Crystal record: Y3FeSb (Pm-3m)

This crystal was built from La3FeSn (P4mm) by replacing Sn by Sb, then replacing La by Y.

How was it computed?
The geometry is from PBEsol (our DFT code, 420 eV cutoff) under symmetry constraints. Values from the hybrid HSE06 (our DFT code) and the machine-learned potential PET-OMat-S follow a separate relaxation.

Computing times, on virtual CPUs of a shared AMD EPYC server
Method | k-points | One run
PBEsol (our DFT code) | 7×7×7 | 9.6 s on 1 CPU
r2SCAN (our DFT code) | 7×7×7 | 15 s on 1 CPU
OFR2 (VASP) | 7×7×7 | not given
HSE06 (our DFT code) | 6×6×6 | 45 s on 4 CPUs
HSEsol (our DFT code) | 6×6×6 | 86 s on 2 CPUs
PET-OMat-S | n/a | under 1 s on 1 CPU
PBEsol+DMFT (w2dynamics) | 8×8×8 | not given
One run is the wall time to compute the 5-atom cell from scratch, at fixed geometry with those k-points, plus any analysis of its bands, orbitals and charges, which differs between methods. DMFT's k-points and times are for primitive cells, which can have fewer atoms, and one run covers its bands and all the iterations of its loop.

A machine-learned potential finds that this structure, once disturbed, distorts and gains at least 118 meV per atom. The properties listed below are for a state with no moment on Fe. HSE06 tends to make a metal's bands too wide and its moments too large, so a GGA is often nearer to measurement. The density of states is a broadened average over interpolated bands, and can be 20% or more from the value at the Fermi level itself.

Where are the atoms?
The crystal is cubic (Pm-3m). Its primitive cell in JSON:
{"lattice_angstrom": [[5.0129, 0.0, 0.0], [0.0, 5.0129, 0.0], [0.0, 0.0, 5.0129]], "species": ["Fe", "Sb", "Y", "Y", "Y"], "fractional": [[0.0, 0.0, 0.4844], [0.5, 0.5, 0.9844], [0.0, 0.0, 0.9844], [0.5, 0.0, 0.4844], [0.0, 0.5, 0.4844]]}

What does the calculation predict?
Method | Formation energy (eV/atom) | Volume per atom (Å³) | Bulk modulus (GPa) | Density of states at E_F (states/eV per atom)
PBEsol | −0.264 | 25.19 | 57 | 1.05
HSE06 | −0.019 | 26.09 | 58 | 0.84
PET-OMat-S | −0.239 | 26.56 | 52 | n/a

It has no band gap in PBEsol, and the states at the Fermi level are mainly Y d and Fe d. It has none in HSE06 or HSEsol either. Local-orbital PBEsol in the program CP2K has no result, as its relaxation didn't settle in 14 steps. Dynamical mean-field theory (PBEsol+DMFT in w2dynamics; U = 6.6 eV and J = 0.82 eV on Fe d; a static U of 2 eV on Sb p) describes the paramagnet at 600 K. Such results depend on U and J, and some true Mott insulators stay metals. The paramagnet is a Fermi liquid. It has a mass enhancement of 1.1 and no large unscreened d moment.

What is known of its stability?
At 0 K, PBEsol finds no imaginary vibration at the zone centre, though PET-OMat-S finds it unstable, with imaginary vibration in a supercell of 40 atoms (down to 53i cm⁻¹).